SrCaAuSb (F-43m)

The starting structure is a calculated one from the Alexandria database (agm001375462).

We optimised the atoms and lattice with plane-wave r2SCAN in VASP, keeping the symmetry. For comparison we relaxed it with PBEsol (Quantum ESPRESSO).

Computing times, on virtual CPUs of a shared Intel Xeon server
Method | k-points | One run
r2SCAN (VASP) | 6×6×6 | not given
PBEsol (Quantum ESPRESSO) | 6×6×6 | not given
MS2 (GPAW) | 6×6×6 | 87 s on 2 CPUs
TASK (GPAW) | 6×6×6 | 69 s on 2 CPUs
HSE06 (VASP) | 3×3×3 | not given
N12-SX (VASP) | 3×3×3 | not given
G0W0@HSE06 (VASP) | 4×4×4 | not given
evGW0@r2SCAN (VASP) | 4×4×4 | not given
One run is the wall time to compute the 4-atom cell from scratch, at fixed geometry with those k-points, plus any analysis of its bands, orbitals and charges, which differs between methods. Semilocal runs correct the energies, forces and stresses of HSE06 (VASP) and N12-SX (VASP) for a coarse k-mesh, and a single run's time leaves them out.

Spin-orbit coupling is left out of the gap, though the crystal holds Sb. A mobility here is the drift mobility that phonons alone allow, with no impurities, defects or alloy disorder; a Hall mobility can be 0.6 to 2 times that. It is from the Boltzmann equation at the r2SCAN geometry, with bands fitted to a separate HSE06 run and spin–orbit coupling added. The phonons and couplings are PBEsol's, as the program for them takes no meta-GGA. The phonons are adjusted to match the speeds of sound and zone-centre vibrations of r2SCAN (VASP), and PBEsol's permittivity is lowered by a rule tuned to measured ones. In tests with r2SCAN the mobility was 0.7 to 1.2 times the highest measured one for the purest crystals (Si, Ge, GaAs and InP). Across 33 crystals this ratio was typically 1.3, as it was with PBEsol, and between 0.8 and 5 in four cases out of five. A change of under about 10% can be numerical.

The crystal is cubic (F-43m). Its primitive cell in POSCAR format:
SrCaAuSb
1.0
0 3.8514 3.8514
3.8514 0 3.8514
3.8514 3.8514 0
Ca Sr Sb Au
1 1 1 1
Direct
0.5 0.5 0.5
0 0 0
0.25 0.25 0.25
0.75 0.75 0.75

Band gap (eV): r2SCAN gives 0.71, PBEsol gives 0.39
Formation energy (eV/atom): r2SCAN gives −1.033, PBEsol gives −0.896
Volume per atom (Å³): r2SCAN gives 28.57, PBEsol gives 27.25
Electron mobility at 300 K (mean over directions), in cm²/(V s): r2SCAN gives 617

In r2SCAN the gap is indirect; the valence edge is mainly Sb p and Au s; the conduction edge is mainly Au p, Ca d and Sr d. The self-consistent evGW0@r2SCAN in the program VASP gives a band gap of 0.82 eV. TASK in the program GPAW disagrees on the band gap, giving 1.20 eV.

At 0 K, r2SCAN finds no imaginary vibration at the zone centre.